Relaxed structures: Cd2Zn4S3Te3

In Cd2Zn4S3Te3, one Cd atom in 8 (next to 3 S and 1 Te) was replaced by Sb or Hg. All runs used one cell of 48 atoms, in which the atoms and the lattice relaxed.

Cd2Zn4S3Te3 (P3m1), relaxed in HSE06:
{"group": "P3m1", "cell": {"a": 4.191, "c": 20.689}, "sites": [["Cd", "1b", "1/3", "2/3", 0.012], ["Cd", "1c", "2/3", "1/3", 0.8128], ["S", "1a", 0, 0, 0.7726], ["S", "1b", "1/3", "2/3", 0.1343], ["S", "1b", "1/3", "2/3", 0.6292], ["Te", "1a", 0, 0, 0.4674], ["Te", "1c", "2/3", "1/3", 0.2928], ["Te", "1c", "2/3", "1/3", 0.949], ["Zn", "1a", 0, 0, 0.34], ["Zn", "1a", 0, 0, 0.6594], ["Zn", "1b", "1/3", "2/3", 0.5159], ["Zn", "1c", "2/3", "1/3", 0.1646]]}

Sb substituting for Cd (next to 3 S and 1 Te) in Cd2Zn4S3Te3 (P3m1), 1 in 8, spin-polarized, relaxed in HSE06:
{"group": "P3m1", "cell": {"a": 8.412, "c": 20.746}, "sites": [["Cd", "1b", "1/3", "2/3", 0.0121], ["Cd", "3d", 0.3178, 0.1589, 0.0143], ["Cd", "3d", 0.5028, 0.0056, 0.8196], ["S", "1b", "1/3", "2/3", 0.1349], ["S", "1b", "1/3", "2/3", 0.6242], ["S", "1c", "2/3", "1/3", 0.7741], ["S", "3d", 0.1809, 0.3619, 0.7702], ["S", "3d", 0.3328, 0.1664, 0.1363], ["S", "3d", 0.3341, 0.167, 0.6298], ["Sb", "1a", 0, 0, 0.7812], ["Te", "1a", 0, 0, 0.2935], ["Te", "1a", 0, 0, 0.9438], ["Te", "1c", "2/3", "1/3", 0.4678], ["Te", "3d", 0.0002, 0.5001, 0.2937], ["Te", "3d", 0.1655, 0.331, 0.4673], ["Te", "3d", 0.5025, 0.005, 0.9536], ["Zn", "1a", 0, 0, 0.1658], ["Zn", "1b", "1/3", "2/3", 0.5116], ["Zn", "1c", "2/3", "1/3", 0.3401], ["Zn", "1c", "2/3", "1/3", 0.6603], ["Zn", "3d", 0.0005, 0.5002, 0.1655], ["Zn", "3d", 0.1663, 0.3326, 0.34], ["Zn", "3d", 0.1701, 0.3402, 0.6571], ["Zn", "3d", 0.3343, 0.1671, 0.5163]]}

Sb substituting for Cd (next to 3 S and 1 Te) in Cd2Zn4S3Te3 (P3m1), 1 in 8, spin-polarized, relaxed in PBEsol:
{"group": "P3m1", "cell": {"a": 8.308, "c": 20.466}, "sites": [["Cd", "1b", "1/3", "2/3", 0.0137], ["Cd", "3d", 0.3121, 0.156, 0.014], ["Cd", "3d", 0.5035, 0.007, 0.8201], ["S", "1b", "1/3", "2/3", 0.1362], ["S", "1b", "1/3", "2/3", 0.6249], ["S", "1c", "2/3", "1/3", 0.7736], ["S", "3d", 0.1822, 0.3643, 0.7703], ["S", "3d", 0.3312, 0.1656, 0.1362], ["S", "3d", 0.3332, 0.1666, 0.6306], ["Sb", "1a", 0, 0, 0.7824], ["Te", "1a", 0, 0, 0.2938], ["Te", "1a", 0, 0, 0.9354], ["Te", "1c", "2/3", "1/3", 0.4685], ["Te", "3d", 0.1656, 0.3311, 0.4675], ["Te", "3d", 0.5002, 0.0003, 0.2935], ["Te", "3d", 0.5028, 0.0055, 0.9544], ["Zn", "1a", 0, 0, 0.1659], ["Zn", "1b", "1/3", "2/3", 0.512], ["Zn", "1c", "2/3", "1/3", 0.3407], ["Zn", "1c", "2/3", "1/3", 0.6594], ["Zn", "3d", 0.0004, 0.5002, 0.1648], ["Zn", "3d", 0.1665, 0.3331, 0.34], ["Zn", "3d", 0.1698, 0.3396, 0.6565], ["Zn", "3d", 0.3337, 0.1669, 0.5167]]}

Sb substituting for Cd (next to 3 S and 1 Te) in Cd2Zn4S3Te3 (P3m1), 1 in 8, spin-polarized, relaxed in r2SCAN:
{"group": "P3m1", "cell": {"a": 8.373, "c": 20.678}, "sites": [["Cd", "1b", "1/3", "2/3", 0.0131], ["Cd", "3d", 0.3137, 0.1568, 0.0148], ["Cd", "3d", 0.5031, 0.0062, 0.82], ["S", "1b", "1/3", "2/3", 0.1361], ["S", "1b", "1/3", "2/3", 0.6234], ["S", "1c", "2/3", "1/3", 0.7732], ["S", "3d", 0.1821, 0.3642, 0.7693], ["S", "3d", 0.3323, 0.1661, 0.1371], ["S", "3d", 0.3342, 0.1671, 0.6294], ["Sb", "1a", 0, 0, 0.7792], ["Te", "1a", 0, 0, 0.294], ["Te", "1a", 0, 0, 0.9405], ["Te", "1c", "2/3", "1/3", 0.4678], ["Te", "3d", 0.0001, 0.5, 0.294], ["Te", "3d", 0.1655, 0.3309, 0.4673], ["Te", "3d", 0.5029, 0.0058, 0.9541], ["Zn", "1a", 0, 0, 0.1668], ["Zn", "1b", "1/3", "2/3", 0.5111], ["Zn", "1c", "2/3", "1/3", 0.3404], ["Zn", "1c", "2/3", "1/3", 0.6598], ["Zn", "3d", 0.0005, 0.5002, 0.166], ["Zn", "3d", 0.1664, 0.3327, 0.3402], ["Zn", "3d", 0.1705, 0.3409, 0.6566], ["Zn", "3d", 0.3343, 0.1672, 0.5162]]}

Sb substituting for Cd (next to 3 S and 1 Te) in Cd2Zn4S3Te3 (P3m1), 1 in 8, spin-polarized, relaxed in r2SCAN+rVV10:
{"group": "P3m1", "cell": {"a": 8.323, "c": 20.571}, "sites": [["Cd", "1b", "1/3", "2/3", 0.0133], ["Cd", "3d", 0.3074, 0.1537, 0.0145], ["Cd", "3d", 0.5034, 0.0068, 0.821], ["S", "1b", "1/3", "2/3", 0.1363], ["S", "1b", "1/3", "2/3", 0.6235], ["S", "1c", "2/3", "1/3", 0.7735], ["S", "3d", 0.1828, 0.3657, 0.7698], ["S", "3d", 0.3314, 0.1657, 0.1369], ["S", "3d", 0.3343, 0.1671, 0.63], ["Sb", "1a", 0, 0, 0.7764], ["Te", "1a", 0, 0, 0.2941], ["Te", "1a", 0, 0, 0.9352], ["Te", "1c", "2/3", "1/3", 0.4679], ["Te", "3d", 0.1653, 0.3307, 0.4672], ["Te", "3d", 0.5001, 0.0001, 0.2936], ["Te", "3d", 0.5036, 0.0071, 0.9551], ["Zn", "1a", 0, 0, 0.1669], ["Zn", "1b", "1/3", "2/3", 0.511], ["Zn", "1c", "2/3", "1/3", 0.3405], ["Zn", "1c", "2/3", "1/3", 0.6599], ["Zn", "3d", 0.0005, 0.5002, 0.1654], ["Zn", "3d", 0.1665, 0.333, 0.3402], ["Zn", "3d", 0.1708, 0.3415, 0.6568], ["Zn", "3d", 0.3343, 0.1672, 0.5166]]}

Hg substituting for Cd (next to 3 S and 1 Te) in Cd2Zn4S3Te3 (P3m1), 1 in 8, relaxed in HSE06:
{"group": "P3m1", "cell": {"a": 8.385, "c": 20.69}, "sites": [["Cd", "1b", "1/3", "2/3", 0.0122], ["Cd", "3d", 0.3366, 0.1683, 0.012], ["Cd", "3d", 0.5, 0, 0.8122], ["Hg", "1a", 0, 0, 0.8163], ["S", "1b", "1/3", "2/3", 0.1343], ["S", "1b", "1/3", "2/3", 0.6293], ["S", "1c", "2/3", "1/3", 0.7723], ["S", "3d", 0.1668, 0.3336, 0.7724], ["S", "3d", 0.3333, 0.1667, 0.629], ["S", "3d", 0.3337, 0.1668, 0.1342], ["Te", "1a", 0, 0, 0.2926], ["Te", "1a", 0, 0, 0.9509], ["Te", "1c", "2/3", "1/3", 0.4674], ["Te", "3d", 0, 0.5, 0.2928], ["Te", "3d", 0.0009, 0.5004, 0.9485], ["Te", "3d", 0.1667, 0.3334, 0.4674], ["Zn", "1a", 0, 0, 0.1645], ["Zn", "1b", "1/3", "2/3", 0.516], ["Zn", "1c", "2/3", "1/3", 0.34], ["Zn", "1c", "2/3", "1/3", 0.6593], ["Zn", "3d", 0.1662, 0.3325, 0.6594], ["Zn", "3d", 0.1666, 0.3332, 0.34], ["Zn", "3d", 0.3333, 0.1666, 0.5158], ["Zn", "3d", 0.5, 0.0001, 0.1647]]}

Hg substituting for Cd (next to 3 S and 1 Te) in Cd2Zn4S3Te3 (P3m1), 1 in 8, relaxed in PBEsol:
{"group": "P3m1", "cell": {"a": 8.272, "c": 20.5}, "sites": [["Cd", "1b", "1/3", "2/3", 0.0138], ["Cd", "3d", 0.3362, 0.1681, 0.0137], ["Cd", "3d", 0.5, 0, 0.8112], ["Hg", "1a", 0, 0, 0.8145], ["S", "1b", "1/3", "2/3", 0.1354], ["S", "1b", "1/3", "2/3", 0.629], ["S", "1c", "2/3", "1/3", 0.7714], ["S", "3d", 0.1672, 0.3343, 0.7713], ["S", "3d", 0.3334, 0.1667, 0.629], ["S", "3d", 0.3338, 0.1669, 0.1354], ["Te", "1a", 0, 0, 0.2928], ["Te", "1a", 0, 0, 0.9503], ["Te", "1c", "2/3", "1/3", 0.4674], ["Te", "3d", 0.0001, 0.5, 0.2931], ["Te", "3d", 0.0007, 0.5004, 0.948], ["Te", "3d", 0.1667, 0.3333, 0.4674], ["Zn", "1a", 0, 0, 0.1648], ["Zn", "1b", "1/3", "2/3", 0.516], ["Zn", "1c", "2/3", "1/3", 0.3405], ["Zn", "1c", "2/3", "1/3", 0.6582], ["Zn", "3d", 0.1664, 0.3329, 0.6581], ["Zn", "3d", 0.1666, 0.3331, 0.3405], ["Zn", "3d", 0.3334, 0.1667, 0.5159], ["Zn", "3d", 0.5, 0.0001, 0.1652]]}

Hg substituting for Cd (next to 3 S and 1 Te) in Cd2Zn4S3Te3 (P3m1), 1 in 8, relaxed in r2SCAN:
{"group": "P3m1", "cell": {"a": 8.348, "c": 20.627}, "sites": [["Cd", "1b", "1/3", "2/3", 0.013], ["Cd", "3d", 0.0001, 0.5, 0.8115], ["Cd", "3d", 0.3381, 0.169, 0.0129], ["Hg", "1a", 0, 0, 0.817], ["S", "1b", "1/3", "2/3", 0.1353], ["S", "1b", "1/3", "2/3", 0.6287], ["S", "1c", "2/3", "1/3", 0.7711], ["S", "3d", 0.1668, 0.3337, 0.7711], ["S", "3d", 0.3333, 0.1667, 0.6285], ["S", "3d", 0.3338, 0.1669, 0.1353], ["Te", "1a", 0, 0, 0.2931], ["Te", "1a", 0, 0, 0.9517], ["Te", "1c", "2/3", "1/3", 0.4673], ["Te", "3d", 0, 0.5, 0.2933], ["Te", "3d", 0.0011, 0.5005, 0.948], ["Te", "3d", 0.1667, 0.3334, 0.4673], ["Zn", "1a", 0, 0, 0.1652], ["Zn", "1b", "1/3", "2/3", 0.5158], ["Zn", "1c", "2/3", "1/3", 0.3402], ["Zn", "1c", "2/3", "1/3", 0.6584], ["Zn", "3d", 0.1662, 0.3323, 0.6586], ["Zn", "3d", 0.1666, 0.3332, 0.3403], ["Zn", "3d", 0.3333, 0.1666, 0.5155], ["Zn", "3d", 0.5, 0.0001, 0.1655]]}

Hg substituting for Cd (next to 3 S and 1 Te) in Cd2Zn4S3Te3 (P3m1), 1 in 8, relaxed in r2SCAN+rVV10:
{"group": "P3m1", "cell": {"a": 8.3, "c": 20.544}, "sites": [["Cd", "1b", "1/3", "2/3", 0.0133], ["Cd", "3d", 0.0001, 0.5001, 0.8113], ["Cd", "3d", 0.3387, 0.1693, 0.0132], ["Hg", "1a", 0, 0, 0.8173], ["S", "1b", "1/3", "2/3", 0.1356], ["S", "1b", "1/3", "2/3", 0.629], ["S", "1c", "2/3", "1/3", 0.7709], ["S", "3d", 0.1666, 0.3332, 0.771], ["S", "3d", 0.3333, 0.1667, 0.6286], ["S", "3d", 0.3339, 0.167, 0.1356], ["Te", "1a", 0, 0, 0.2929], ["Te", "1a", 0, 0, 0.9519], ["Te", "1c", "2/3", "1/3", 0.4672], ["Te", "3d", 0.0001, 0.5, 0.2932], ["Te", "3d", 0.0013, 0.5006, 0.9476], ["Te", "3d", 0.1667, 0.3334, 0.4672], ["Zn", "1a", 0, 0, 0.1649], ["Zn", "1b", "1/3", "2/3", 0.5159], ["Zn", "1c", "2/3", "1/3", 0.3403], ["Zn", "1c", "2/3", "1/3", 0.6582], ["Zn", "3d", 0.1661, 0.3322, 0.6584], ["Zn", "3d", 0.1666, 0.3332, 0.3403], ["Zn", "3d", 0.3333, 0.1666, 0.5156], ["Zn", "3d", 0.5, 0.0001, 0.1654]]}
